Relaxed structures: YZr3

Films of YZr3 with (0001) faces were cut to different thicknesses. Each has the bulk's composition, and bare surfaces. The in-plane lattice was held at the bulk's, and all atoms relaxed.

The (0001) surface of YZr3 (P63/mmc), 5.2 Å film, relaxed in r2SCAN (VASP):
8
Lattice="6.6984 0 0 -3.3492 5.801 0 0 0 15.5898" pbc="T T F"
Y 3.349 1.934 6.035
Zr 0 2.093 6.782
Zr -1.537 4.755 6.782
Zr 1.537 4.755 6.782
Zr 1.812 1.046 8.808
Zr 4.886 1.046 8.808
Zr 3.349 3.708 8.808
Y 0 3.867 9.555

The (0001) surface of YZr3 (P63/mmc), 5.2 Å film, relaxed in PBEsol (Quantum ESPRESSO):
8
Lattice="6.5616 0 0 -3.2808 5.6825 0 0 0 15.5898" pbc="T T F"
Y 3.281 1.894 6.058
Zr 0 2.029 6.781
Zr -1.523 4.668 6.781
Zr 1.523 4.668 6.781
Zr 1.758 1.015 8.809
Zr 4.804 1.015 8.809
Zr 3.281 3.653 8.809
Y 0 3.788 9.532

The (0001) surface of YZr3 (P63/mmc), 7.8 Å film, relaxed in r2SCAN (VASP):
12
Lattice="6.6984 0 0 -3.3492 5.801 0 0 0 18.1797" pbc="T T F"
Y 3.349 1.934 6.407
Zr 0 1.759 6.603
Zr -1.826 4.921 6.603
Zr 1.826 4.921 6.603
Zr 1.665 0.961 9.09
Zr 5.033 0.961 9.09
Y 0 3.867 9.09
Zr 3.349 3.878 9.09
Zr 0 1.759 11.577
Zr -1.826 4.921 11.577
Zr 1.826 4.921 11.577
Y 3.349 1.934 11.772

The (0001) surface of YZr3 (P63/mmc), 7.8 Å film, relaxed in PBEsol (Quantum ESPRESSO):
12
Lattice="6.5616 0 0 -3.2808 5.6825 0 0 0 18.1797" pbc="T T F"
Y 3.281 1.894 6.412
Zr 0 1.75 6.632
Zr -1.766 4.808 6.632
Zr 1.766 4.808 6.632
Zr 1.627 0.939 9.09
Zr 4.935 0.939 9.09
Y 0 3.788 9.09
Zr 3.281 3.804 9.09
Zr 0 1.75 11.548
Zr -1.766 4.808 11.548
Zr 1.766 4.808 11.548
Y 3.281 1.894 11.768
